Crystal record: ZrWTi3C5 (R3m)

The starting structure is that of WTi4C5 (R-3m), with 1/4 of the Ti replaced by Zr in one ordered arrangement.

We optimised the atoms and lattice with plane-wave r2SCAN in VASP, keeping the symmetry. For comparison we relaxed it with PBEsol (Quantum ESPRESSO) and the machine-learned potential PET-MAD-S 1.6.

Computing times, on virtual CPUs of a shared Intel Xeon server
Method | k-points | One run
r2SCAN (VASP) | 11×11×11 | not given
PBEsol (Quantum ESPRESSO) | 11×11×11 | 8.6 min on 8 CPUs
mBEEF (VASP) | 11×11×11 | not given
PET-MAD-S 1.6 | n/a | under 1 s on 1 CPU
One run is the wall time to compute the 10-atom cell from scratch, at fixed geometry with those k-points, plus any analysis of its bands, orbitals and charges, which differs between methods.

The formation energy's elemental references include diamond-cubic C. The density of states is a broadened average over interpolated bands, and can be 20% or more from the value at the Fermi level itself.

Property | Method and value
Formation energy (eV/atom) | r2SCAN gives −0.819, PBEsol gives −0.729, PET-MAD-S 1.6 gives −0.815
Volume per atom (Å³) | r2SCAN gives 10.76, PBEsol gives 10.50, PET-MAD-S 1.6 gives 10.82
Bulk modulus (GPa) | PET-MAD-S 1.6 gives 238
Density of states at E_F (states/eV per atom) | r2SCAN gives 0.22, PBEsol gives 0.26

It has no band gap in r2SCAN, and the states at the Fermi level are mainly Ti d, W d and C p.

At 0 K, PET-MAD-S 1.6 finds it unstable, with imaginary vibration in a supercell of 40 atoms (down to 113i cm⁻¹).

data_ZrWTi3C5
_symmetry_space_group_name_H-M 'R3m'
_symmetry_Int_Tables_number 160
_cell_length_a 3.12
_cell_length_b 3.12
_cell_length_c 38.299
_cell_angle_alpha 90
_cell_angle_beta 90
_cell_angle_gamma 120
loop_
_atom_site_label
_atom_site_fract_x
_atom_site_fract_y
_atom_site_fract_z
C1 0 0 0.5981
C2 0 0 0.4038
C3 0 0 0.9964
C4 0 0 0.1998
C5 0 0 0.802
Ti1 0 0 0.1022
Ti2 0 0 0.2975
Ti3 0 0 0.8995
Zr1 0 0 0.6998
W1 0 0 0.5009